Computed properties of NaScC4 (Cm)

NaScC4 was derived from NaLuC4 (Cm; itself made from CaC2 by substitution) by replacing Lu by Sc.

We optimised the atoms and lattice with plane-wave PBEsol in VASP, keeping the symmetry. For comparison we relaxed it with the machine-learned potential PET-OMat-S.

Computing times, on virtual CPUs of a shared server
Method | k-points | One run
PBEsol (VASP) | 7×7×4 | 54 s on 1 CPU
PET-OMat-S | n/a | under 1 s on 1 CPU
One run is the wall time to compute the 6-atom cell from scratch, at fixed geometry with those k-points, plus any analysis of its bands, orbitals and charges, which differs between methods.

A machine-learned potential finds that this structure, once disturbed, distorts and gains at least 11 meV per atom. The formation energy's elemental references include diamond-cubic C.

The crystal is monoclinic (Cm). Its primitive cell in JSON:
{"lattice_angstrom": [[-3.736, -1.7527, -0.0252], [-3.736, 1.7527, -0.0252], [1.8717, 0.0, -6.3564]], "species": ["C", "C", "C", "C", "Na", "Sc"], "fractional": [[0.9052, 0.9052, 0.4071], [0.0734, 0.0734, 0.514], [0.5787, 0.5787, 0.0062], [0.4371, 0.4371, 0.0745], [0.794, 0.794, 0.7583], [0.2116, 0.2116, 0.2399]]}

At 0 K, PET-OMat-S finds it unstable against strain. In PBEsol it is unstable against its elements.

Band gap (eV): PBEsol gives 1.94
Formation energy (eV/atom): PBEsol gives 0.374, PET-OMat-S gives 0.239
Volume per atom (Å³): PBEsol gives 13.90, PET-OMat-S gives 14.51

In PBEsol the gap is indirect; the valence edge is mainly C p; the conduction edge is mainly Sc d and C p.